Relaxed structures: NbWTe4

Sheets with different numbers of (100) layers were taken from layered NbWTe4, stacked as in the bulk. Indices refer to the conventional cell of the ordered crystal (Cm). On the hexagonal axes of the simpler crystal in which Nb and W aren't told apart, (100) is of the type {0001}. Each sheet stands free in vacuum, and its atoms and in-plane lattice relaxed.

NbWTe4 (Cm), relaxed in PBE+D3(BJ) (GPAW):
{"group": "Cm", "cell": {"a": 13.451, "b": 3.579, "c": 6.178, "beta": 98.91}, "sites": [["Nb", "2a", 0.4991, 0, 0.4852], ["Te", "2a", 0.1309, 0.5, 0.8794], ["Te", "2a", 0.1396, 0, 0.3787], ["Te", "2a", 0.3581, 0.5, 0.2833], ["Te", "2a", 0.3669, 0, 0.7911], ["W", "2a", 0.4993, 0.5, 0.0137]]}

A sheet of NbWTe4 (Cm), 1 layer, relaxed in PBE+D3(BJ) (GPAW):
6
Lattice="6.1322 0 0 0 3.5374 0 0 0 16.75" pbc="T T F"
Te 4.106 0 6.445
Te 1.007 1.769 6.595
W 6.025 0 8.373
Nb 3.168 1.769 8.373
Te 1.007 1.769 10.152
Te 4.106 0 10.301

A sheet of NbWTe4 (Cm), 2 layers, relaxed in PBE+D3(BJ) (GPAW):
12
Lattice="6.1497 0 0 0 3.5594 0 0 0 23.4145" pbc="T T F"
Te 4.126 0 6.436
Te 1.009 1.78 6.587
W 6.047 0 8.366
Nb 3.182 1.78 8.354
Te 1.018 1.78 10.113
Te 4.11 0 10.247
Te 3.065 1.78 13.17
Te 6.124 0 13.295
W 5.009 1.78 15.043
Nb 2.133 0 15.055
Te 6.112 0 16.827
Te 3.081 1.78 16.973
